Relaxed structures: ScInAl2N4

In ScInAl2N4, a fraction x of the Al atoms was replaced by Ga. Every composition used one cell of 8 atoms with 2 of these sites, and the atoms and the lattice relaxed.

ScInAl2N4 (Cm), relaxed in HSE06 (our DFT code):
{"group": "Cm", "cell": {"a": 10.091, "b": 3.056, "c": 5.349, "beta": 100.1}, "sites": [["Al", "2a", 0.2538, 0, 0.757], ["Al", "2a", 0.4965, 0.5, 0.9904], ["In", "2a", 0.25, 0.5, 0.2484], ["N", "2a", 0.1211, 0, 0.3829], ["N", "2a", 0.1241, 0.5, 0.872], ["N", "2a", 0.369, 0.5, 0.6494], ["N", "2a", 0.3845, 0, 0.0954], ["Sc", "2a", 0.0009, 0.5, 0.5046]]}

ScInAl2N4 (Cm), relaxed in HSE12s (our DFT code):
{"group": "Cm", "cell": {"a": 10.058, "b": 3.045, "c": 5.33, "beta": 100.08}, "sites": [["Al", "2a", 0.254, 0, 0.7575], ["Al", "2a", 0.4965, 0.5, 0.9907], ["In", "2a", 0.2499, 0.5, 0.2482], ["N", "2a", 0.1212, 0, 0.3819], ["N", "2a", 0.1243, 0.5, 0.8719], ["N", "2a", 0.3691, 0.5, 0.6493], ["N", "2a", 0.3843, 0, 0.0958], ["Sc", "2a", 0.0008, 0.5, 0.5046]]}

ScInAlGaN4 (Cm), unstable to distortion according to a learned potential, relaxed in HSE06 (our DFT code):
{"group": "Cm", "cell": {"a": 10.171, "b": 3.074, "c": 5.429, "beta": 99.2}, "sites": [["Al", "2a", 0.2523, 0, 0.7504], ["Ga", "2a", 0.493, 0.5, 0.9741], ["In", "2a", 0.2468, 0.5, 0.2475], ["N", "2a", 0.1263, 0.5, 0.8748], ["N", "2a", 0.1296, 0, 0.4113], ["N", "2a", 0.3682, 0.5, 0.642], ["N", "2a", 0.3821, 0, 0.0978], ["Sc", "2a", 0.0016, 0.5, 0.5021]]}

ScInAlGaN4 (Cm), unstable to distortion according to a learned potential, relaxed in PBEsol (our DFT code):
{"group": "Cm", "cell": {"a": 10.174, "b": 3.079, "c": 5.431, "beta": 99.28}, "sites": [["Al", "2a", 0.2526, 0, 0.7512], ["Ga", "2a", 0.4942, 0.5, 0.9749], ["In", "2a", 0.2468, 0.5, 0.2484], ["N", "2a", 0.1266, 0.5, 0.874], ["N", "2a", 0.1287, 0, 0.4121], ["N", "2a", 0.3681, 0.5, 0.6418], ["N", "2a", 0.3822, 0, 0.0964], ["Sc", "2a", 0.0008, 0.5, 0.5011]]}

ScInAlGaN4 (Cm), unstable to distortion according to a learned potential, relaxed in r2SCAN (our DFT code):
{"group": "Cm", "cell": {"a": 10.195, "b": 3.08, "c": 5.454, "beta": 99.08}, "sites": [["Al", "2a", 0.2524, 0, 0.7501], ["Ga", "2a", 0.4926, 0.5, 0.9715], ["In", "2a", 0.2468, 0.5, 0.2476], ["N", "2a", 0.1261, 0.5, 0.8753], ["N", "2a", 0.1305, 0, 0.4146], ["N", "2a", 0.3678, 0.5, 0.6427], ["N", "2a", 0.3821, 0, 0.097], ["Sc", "2a", 0.0016, 0.5, 0.5012]]}

ScInAlGaN4 (Cm), unstable to distortion according to a learned potential, relaxed in vdW-DF2 (VASP):
{"group": "Cm", "cell": {"a": 10.466, "b": 3.155, "c": 5.657, "beta": 98.49}, "sites": [["Al", "2a", 0.2534, 0, 0.7452], ["Ga", "2a", 0.4908, 0.5, 0.9622], ["In", "2a", 0.244, 0.5, 0.2449], ["N", "2a", 0.1265, 0.5, 0.8759], ["N", "2a", 0.1332, 0, 0.4308], ["N", "2a", 0.3674, 0.5, 0.6431], ["N", "2a", 0.3827, 0, 0.0986], ["Sc", "2a", 0.0021, 0.5, 0.4993]]}

ScInAlGaN4 (Cm), unstable to distortion according to a learned potential, relaxed in HSE12s (our DFT code):
{"group": "Cm", "cell": {"a": 10.138, "b": 3.064, "c": 5.404, "beta": 99.27}, "sites": [["Al", "2a", 0.2522, 0, 0.7504], ["Ga", "2a", 0.493, 0.5, 0.9754], ["In", "2a", 0.247, 0.5, 0.2473], ["N", "2a", 0.1262, 0.5, 0.8744], ["N", "2a", 0.1294, 0, 0.4092], ["N", "2a", 0.3683, 0.5, 0.6422], ["N", "2a", 0.3821, 0, 0.0982], ["Sc", "2a", 0.0017, 0.5, 0.5029]]}

ScInGa2N4 (Cm), unstable to distortion according to a learned potential, relaxed in HSE06 (our DFT code):
{"group": "Cm", "cell": {"a": 10.28, "b": 3.115, "c": 5.442, "beta": 99.79}, "sites": [["Ga", "2a", 0.2551, 0, 0.7488], ["Ga", "2a", 0.4948, 0.5, 0.9804], ["In", "2a", 0.2471, 0.5, 0.2457], ["N", "2a", 0.1199, 0.5, 0.8802], ["N", "2a", 0.1266, 0, 0.4004], ["N", "2a", 0.3716, 0.5, 0.6382], ["N", "2a", 0.3815, 0, 0.1019], ["Sc", "2a", 0.0033, 0.5, 0.5043]]}

ScInGa2N4 (Cm), unstable to distortion according to a learned potential, relaxed in HSE12s (our DFT code):
{"group": "Cm", "cell": {"a": 10.241, "b": 3.102, "c": 5.416, "beta": 99.78}, "sites": [["Ga", "2a", 0.2547, 0, 0.7495], ["Ga", "2a", 0.4949, 0.5, 0.9824], ["In", "2a", 0.2473, 0.5, 0.2458], ["N", "2a", 0.1207, 0.5, 0.8792], ["N", "2a", 0.1262, 0, 0.3974], ["N", "2a", 0.3715, 0.5, 0.6387], ["N", "2a", 0.3815, 0, 0.1021], ["Sc", "2a", 0.0031, 0.5, 0.5049]]}
